Computed properties of Au2Ge2BiSb (Pm)

This crystal was derived from AuSnBi (P3m1) by replacing Sn by Ge, then replacing 50% of the Bi by Sb in an ordered pattern.

Method
Structure relaxed by r2SCAN in our DFT code. Relaxed separately: PBEsol (our DFT code) and the hybrid HSEsol (our DFT code).

Computing times, on virtual CPUs of a shared AMD EPYC server
Method | k-points | One run
r2SCAN (our DFT code) | 7×9×5 | 2.8 min on 1 CPU
PBEsol (our DFT code) | 7×9×5 | 84 s on 1 CPU
TM (VASP) | 7×9×5 | not given
r2SCAN+SOC (our DFT code) | 7×9×5 | 3 min on 2 CPUs
HSE06 (our DFT code) | 6×7×4 | 1.9 min on 4 CPUs
HSEsol (our DFT code) | 6×7×4 | 1.7 min on 4 CPUs
One run is the wall time to compute the 6-atom cell from scratch, at fixed geometry with those k-points, plus any analysis of its bands, orbitals and charges, which differs between methods.

HSEsol tends to make a metal's bands too wide and its moments too large, so a GGA is often nearer to measurement. HSEsol is HSE06's screened hybrid on PBEsol in place of PBE. The density of states is a broadened average over interpolated bands, and can be 20% or more from the value at the Fermi level itself. The k-mesh alone can make changes of about 3% in the density of states, so its trend here is hardly resolved.

Properties
Formation energy (eV/atom): r2SCAN gives 0.125, PBEsol gives 0.035
Volume per atom (Å³): r2SCAN gives 22.73, PBEsol gives 22.28, HSEsol gives 21.99
Bulk modulus (GPa): PBEsol gives 73
Density of states at E_F (states/eV per atom): r2SCAN gives 0.43, PBEsol gives 0.44, HSEsol gives 0.38
Highest phonon at Γ (cm⁻¹): r2SCAN gives 150, PBEsol gives 159, HSEsol gives 162

It has no band gap in r2SCAN. It has none in HSE06 or HSEsol either. The machine-learned potential PET-MAD-S 1.6 has no result, as it relaxes the parent to another structure.

Stability
At 0 K, r2SCAN finds no imaginary vibration at the zone centre. In r2SCAN it is unstable against its elements.

Structure
data_Au2Ge2BiSb
_symmetry_space_group_name_H-M 'Pm'
_symmetry_Int_Tables_number 6
_cell_length_a 5.016
_cell_length_b 4.032
_cell_length_c 6.748
_cell_angle_alpha 90
_cell_angle_beta 91.64
_cell_angle_gamma 90
loop_
_atom_site_label
_atom_site_fract_x
_atom_site_fract_y
_atom_site_fract_z
Ge1 0.29 0.5 0.1747
Ge2 0.2581 0 0.6625
Au1 0.0211 0 0.0074
Au2 0.0093 0.5 0.4932
Sb1 0.6758 0 0.3298
Bi1 0.6711 0.5 0.8323